Relaxed structures: CoAl

The crystal structure of CoAl was changed from P213 to CsCl type or CuPt type. The composition was held, and the atoms and the lattice relaxed within each structure's symmetry.

CoAl (P213), relaxed in WC (GPAW):
{"group": "P2_13", "cell": {"a": 4.56}, "sites": [["Al", "4a", 0.156, 0.344, 0.656], ["Co", "4a", 0.1435, 0.1435, 0.1435]]}

CoAl (P213), relaxed in LDA (CP2K):
{"group": "P2_13", "cell": {"a": 4.489}, "sites": [["Al", "4a", 0.1559, 0.3441, 0.6559], ["Co", "4a", 0.1436, 0.1436, 0.1436]]}

CoAl (Pm-3m), relaxed in WC (GPAW):
{"group": "Pm-3m", "cell": {"a": 2.832}, "sites": [["Al", "1a", 0, 0, 0], ["Co", "1b", 0.5, 0.5, 0.5]]}

CoAl (R-3m), spin-polarized, relaxed in WC (GPAW):
{"group": "R-3m", "cell": {"a": 2.687, "c": 11.568}, "sites": [["Al", "3a", 0, 0, 0], ["Co", "3b", 0, 0, 0.5]]}

CoAl (R-3m), spin-polarized, relaxed in LDA (CP2K):
{"group": "R-3m", "cell": {"a": 2.648, "c": 11.376}, "sites": [["Al", "3a", 0, 0, 0], ["Co", "3b", 0, 0, 0.5]]}
